Relaxed structures: GaN

In GaN, one N atom in 16 was replaced by F, Cl or Br. All runs used one cell of 32 atoms, in which the atoms and the lattice relaxed.

GaN (F-43m), relaxed in r2SCAN+D4:
{"group": "F-43m", "cell": {"a": 4.483}, "sites": [["Ga", "4a", 0, 0, 0], ["N", "4d", 0.25, 0.25, 0.75]]}

F substituting for N in GaN (F-43m), 1 in 16, relaxed in r2SCAN:
{"group": "Fmm2", "cell": {"a": 12.564, "b": 12.783, "c": 9.213}, "sites": [["F", "4a", 0, 0, 0.3507], ["Ga", "8c", 0, 0.1251, 0.8665], ["Ga", "8c", 0, 0.1434, 0.3993], ["Ga", "8d", 0.1053, 0, 0.1088], ["Ga", "8d", 0.1307, 0, 0.6241], ["Ga", "16e", 0.128, 0.2445, 0.1239], ["Ga", "16e", 0.2474, 0.1242, 0.3695], ["N", "4a", 0, 0, 0.7439], ["N", "8b", 0.25, 0.25, 0.2496], ["N", "8c", 0, 0.2454, 0.2469], ["N", "8d", 0.238, 0, 0.2435], ["N", "16e", 0.1263, 0.127, 0.9888], ["N", "16e", 0.1285, 0.1287, 0.5065]]}

F substituting for N in GaN (F-43m), 1 in 16, relaxed in PBEsol:
{"group": "Fmm2", "cell": {"a": 12.569, "b": 12.789, "c": 9.204}, "sites": [["F", "4a", 0, 0, 0.347], ["Ga", "8c", 0, 0.1247, 0.8671], ["Ga", "8c", 0, 0.1438, 0.3989], ["Ga", "8d", 0.106, 0, 0.1098], ["Ga", "8d", 0.1304, 0, 0.624], ["Ga", "16e", 0.128, 0.2447, 0.1239], ["Ga", "16e", 0.2475, 0.1241, 0.3696], ["N", "4a", 0, 0, 0.7441], ["N", "8b", 0.25, 0.25, 0.2497], ["N", "8c", 0, 0.2462, 0.2468], ["N", "8d", 0.2384, 0, 0.2434], ["N", "16e", 0.1263, 0.1269, 0.9893], ["N", "16e", 0.1285, 0.1285, 0.5063]]}

F substituting for N in GaN (F-43m), 1 in 16, relaxed in r2SCAN+D4:
{"group": "Fmm2", "cell": {"a": 12.519, "b": 12.739, "c": 9.184}, "sites": [["F", "4a", 0, 0, 0.3509], ["Ga", "8c", 0, 0.125, 0.8663], ["Ga", "8c", 0, 0.1435, 0.3993], ["Ga", "8d", 0.1051, 0, 0.1092], ["Ga", "8d", 0.1308, 0, 0.624], ["Ga", "16e", 0.1281, 0.2444, 0.1238], ["Ga", "16e", 0.2474, 0.1241, 0.3695], ["N", "4a", 0, 0, 0.7437], ["N", "8b", 0.25, 0.25, 0.2497], ["N", "8c", 0, 0.2454, 0.2467], ["N", "8d", 0.2377, 0, 0.2434], ["N", "16e", 0.1263, 0.1269, 0.9887], ["N", "16e", 0.1286, 0.1287, 0.5066]]}

Cl substituting for N in GaN (F-43m), 1 in 16, spin-polarized, relaxed in r2SCAN:
{"group": "I-43m", "cell": {"a": 9.161}, "sites": [["Cl", "2a", 0, 0, 0], ["Ga", "8c", 0.1553, 0.1553, 0.8447], ["Ga", "24g", 0.1225, 0.1225, 0.3741], ["N", "6b", 0, 0, 0.5], ["N", "24g", 0.0009, 0.2534, 0.2534]]}

Cl substituting for N in GaN (F-43m), 1 in 16, spin-polarized, relaxed in PBEsol:
{"group": "I-43m", "cell": {"a": 9.158}, "sites": [["Cl", "2a", 0, 0, 0], ["Ga", "8c", 0.1551, 0.1551, 0.8449], ["Ga", "24g", 0.1226, 0.1226, 0.3742], ["N", "6b", 0, 0, 0.5], ["N", "24g", 0.0011, 0.2535, 0.2535]]}

Cl substituting for N in GaN (F-43m), 1 in 16, spin-polarized, relaxed in r2SCAN+D4:
{"group": "I-43m", "cell": {"a": 9.129}, "sites": [["Cl", "2a", 0, 0, 0], ["Ga", "8c", 0.1553, 0.1553, 0.8447], ["Ga", "24g", 0.1226, 0.1226, 0.3741], ["N", "6b", 0, 0, 0.5], ["N", "24g", 0.0011, 0.2534, 0.2534]]}

Br substituting for N in GaN (F-43m), 1 in 16, spin-polarized, relaxed in r2SCAN:
{"group": "I-43m", "cell": {"a": 9.187}, "sites": [["Br", "2a", 0, 0, 0], ["Ga", "8c", 0.1605, 0.1605, 0.8395], ["Ga", "24g", 0.1225, 0.1225, 0.3737], ["N", "6b", 0, 0, 0.5], ["N", "24g", 0.001, 0.2547, 0.2547]]}

Br substituting for N in GaN (F-43m), 1 in 16, spin-polarized, relaxed in PBEsol:
{"group": "I-43m", "cell": {"a": 9.185}, "sites": [["Br", "2a", 0, 0, 0], ["Ga", "8c", 0.1602, 0.1602, 0.8398], ["Ga", "24g", 0.1224, 0.1224, 0.3738], ["N", "6b", 0, 0, 0.5], ["N", "24g", 0.0012, 0.2547, 0.2547]]}

Br substituting for N in GaN (F-43m), 1 in 16, spin-polarized, relaxed in r2SCAN+D4:
{"group": "I-43m", "cell": {"a": 9.154}, "sites": [["Br", "2a", 0, 0, 0], ["Ga", "8c", 0.1606, 0.1606, 0.8394], ["Ga", "24g", 0.1225, 0.1225, 0.3737], ["N", "6b", 0, 0, 0.5], ["N", "24g", 0.0012, 0.2546, 0.2546]]}
